WRu2Pt (P-6m2)

This crystal was built from MoRu2Pt (P-6m2; itself made from Ru by substitution) by replacing Mo by W.

How was it computed?
The DFT code relaxed the cell in PBEsol, with the DFT code's soft PAW datasets, plane waves to 420 eV, Gaussian smearing of 0.1 eV. A copy was also relaxed with the machine-learned potential PET-OMat-S.

Computing times, on virtual CPUs of a shared Intel Xeon (Granite Rapids) server
Method | k-points | One run
PBEsol | 14×14×4 | 37 s on 1 CPU
PET-OMat-S | n/a | under 1 s on 1 CPU
One run is the wall time to compute the 4-atom cell from scratch, at fixed geometry with those k-points, plus any analysis of its bands, orbitals and charges, which differs between methods.

The plasma energy is the unscreened one, from the bands' slopes on the Fermi surface, which was sampled on a fine grid of its own, and not on the k-mesh. It is not the plasmon's energy, which is shifted by transitions between bands. Among metals that have been measured, Drude fits to optical data mostly come within 10% of such values for simple and noble metals. They are up to about 40% lower for transition metals and their compounds, and lower still for strongly correlated ones. The mean over directions is a root mean square. Spin-orbit coupling can matter with Pt and W: in tests on metals with 5d elements, it lowered the plasma energy by 5% typically and 17% at most. The resistivity is only the part that phonons cause in a perfect, ordered crystal, by the Boltzmann equation with harmonic phonons and no thermal expansion. In tests, half of 39 compounds measured 1.2 to 2 times PBEsol's, in part from their defects. A third measured more, carbides often several times as much, and a few somewhat less. Spin-orbit coupling is left out, and can matter with Pt or W: in tests with Ta, W, Re, Ir and Pt, leaving it out put the resistivity 4 to 36% low. With a mean free path under about 3 nm a real metal's resistivity begins to saturate. That is left out, and may be why PBEsol puts titanium's and vanadium's about 25% high. The mean over directions is the inverse of the mean conductivity, and is near a polycrystal's value.

What does the calculation predict?
Method | Formation energy (eV/atom) | Volume per atom (Å³) | Resistivity from phonons at 300 K (mean over directions), in μΩ cm | Drude plasma energy (mean over directions), in eV
PBEsol | 0.039 | 14.37 | 26.8 | 5.98
PET-OMat-S | 0.007 | 14.87 | n/a | n/a

It has no band gap in PBEsol, and the states at the Fermi level are mainly Ru d and Pt d.

What is known of its stability?
At 0 K, PBEsol finds no imaginary vibration in a supercell of 128 atoms. In PBEsol it is unstable against its elements.

Where are the atoms?
data_WRu2Pt
_symmetry_space_group_name_H-M 'P-6m2'
_symmetry_Int_Tables_number 187
_cell_length_a 2.749
_cell_length_b 2.749
_cell_length_c 8.783
_cell_angle_alpha 90
_cell_angle_beta 90
_cell_angle_gamma 120
loop_
_atom_site_label
_atom_site_fract_x
_atom_site_fract_y
_atom_site_fract_z
W1 0.6667 0.3333 0.5
Ru1 0 0 0.2553
Pt1 0.6667 0.3333 0